Ir2Au2Ga3Sn3 (Pm)

This crystal was built from Ir2Au2Ga3Al3 (Pm; itself made from Pt2Al3 by substitution) by replacing Al by Sn.

We optimised the atoms and lattice with plane-wave LDA in GPAW, keeping the symmetry. For comparison we relaxed it with the machine-learned potential PET-MAD-S 1.6.

Computing times, on virtual CPUs of a shared server
Method | k-points | One run
LDA (GPAW) | 6×8×4 | 2.9 min on 8 CPUs
r2SCAN (VASP) | 6×8×4 | not given
PET-MAD-S 1.6 | n/a | under 1 s on 1 CPU
One run is the wall time to compute the 10-atom cell from scratch, at fixed geometry with those k-points, plus any analysis of its bands, orbitals and charges, which differs between methods.

An atom moved by 0.9 Å as the cell relaxed, so its bonds may not be those that it was built with. The cell's proportions changed by 31% as it relaxed. The density of states is a broadened average over interpolated bands, and can be 20% or more from the value at the Fermi level itself.

The crystal is monoclinic (Pm). Its primitive cell in POSCAR format:
Ir2Au2Ga3Sn3
1.0
0.4294 0 -5.8794
0 -3.9745 0
-8.1571 0 0.8056
Sn Ga Ir Au
3 3 2 2
Direct
0.9992 0 0.5037
0.4978 0.5 0.6298
0.3254 0 0.8926
0.9638 0.5 0.9949
0.7057 0 0.1431
0.5028 0.5 0.3133
0.9125 0.5 0.2778
0.0906 0.5 0.7284
0.2429 0 0.2241
0.7594 0 0.7924

Method | Formation energy (eV/atom) | Volume per atom (Å³) | Bulk modulus (GPa) | Density of states at E_F (states/eV per atom)
LDA | −0.216 | 18.92 | n/a | 0.28
PET-MAD-S 1.6 | −0.184 | 19.60 | 97 | n/a

It has no band gap in LDA.

At 0 K, PET-MAD-S 1.6 finds a vibration that is very soft or unstable.